Crystal record: Mg4Ti2SiGeN8 (Pm)

This crystal was derived from Mg2TiSiN4 (Pmn21) by replacing 50% of the Si by Ge in an ordered pattern.

How was it computed?
HSE06: hybrid DFT (VASP), gave the structure
r2SCAN: meta-GGA DFT (VASP), relaxed for itself
PET-OMat-S+D3(BJ): machine-learned potential, relaxed for itself

Computing times, on virtual CPUs of a shared Intel Xeon server
Method | k-points | One run
HSE06 (VASP) | 3×3×3 | 11 min on 16 CPUs
r2SCAN (VASP) | 4×5×5 | 5.6 min on 2 CPUs
revTPSS (VASP) | 4×5×5 | 4.2 min on 4 CPUs
MN15-L (VASP) | 4×5×5 | 17 min on 4 CPUs
DD-RSH-CAM (VASP) | 2×3×3 | 3.4 min on 16 CPUs
PET-OMat-S+D3(BJ) | n/a | under 1 s on 1 CPU
One run is the wall time to compute the 16-atom cell from scratch, at fixed geometry with those k-points, plus any analysis of its bands, orbitals and charges, which differs between methods. One run of DD-RSH-CAM (VASP) leaves out the run for its permittivity. Semilocal runs correct the energies, forces and stresses of HSE06 (VASP) for a coarse k-mesh, and a single run's time leaves them out.

The HSE06 k-mesh is coarse, which can put its gap about 0.05 eV off.

Where are the atoms?
The crystal is monoclinic (Pm). Its primitive cell in extended XYZ format, in Å:
16
Lattice="6.4254 0 0 0 5.7184 -0.0003 0 -0.0003 5.0911" pbc="T T T"
N 0 3.641 4.467
N 3.213 2.178 1.922
N 0 2.011 1.917
N 3.213 3.691 4.342
N 1.577 1.047 4.661
N 1.716 4.627 2.122
N 4.848 1.047 4.661
N 4.709 4.627 2.122
Mg 1.628 4.74 0.003
Mg 1.641 0.964 2.548
Mg 4.797 4.74 0.003
Mg 4.784 0.964 2.548
Ge 0 1.916 0.059
Si 3.213 3.799 2.596
Ti 0 3.768 2.582
Ti 3.213 1.983 0.035

What does the calculation predict?
Band gap (eV): HSE06 gives 3.94, r2SCAN gives 2.97
Formation energy (eV/atom): HSE06 gives −1.157, r2SCAN gives −1.267, PET-OMat-S+D3(BJ) gives −1.170
Volume per atom (Å³): HSE06 gives 11.69, r2SCAN gives 11.75, PET-OMat-S+D3(BJ) gives 11.74
Bulk modulus (GPa): PET-OMat-S+D3(BJ) gives 154
Harmonic-mean electron mass (m_e): HSE06 gives 1.094, r2SCAN gives 1.272

In HSE06 the gap is indirect.

What is known of its stability?
At 0 K, PET-OMat-S+D3(BJ) finds no imaginary vibration in a supercell of 32 atoms.